Relaxed structures: Pd3Zn3SnGe

In Pd3Zn3SnGe, every Pd atom was replaced by Ag or Au. Each began in the structure of Pd3Zn3SnGe, and the atoms and the lattice relaxed within its symmetry.

Ag3Zn3SnGe (Pm), held on the lattice of Pd3Zn3SnGe, relaxed in PBEsol (GPAW):
{"group": "Pm", "cell": {"a": 4.72, "b": 4.467, "c": 5.784, "beta": 91.59}, "sites": [["Ag", "1a", 0.8345, 0, 0.7552], ["Ag", "1b", 0.1562, 0.5, 0.2437], ["Ag", "1b", 0.1757, 0.5, 0.7611], ["Ge", "1a", 0.3453, 0, 0.0103], ["Sn", "1b", 0.664, 0.5, 0.496], ["Zn", "1a", 0.3091, 0, 0.4974], ["Zn", "1a", 0.8399, 0, 0.2375], ["Zn", "1b", 0.6752, 0.5, 0.9988]]}
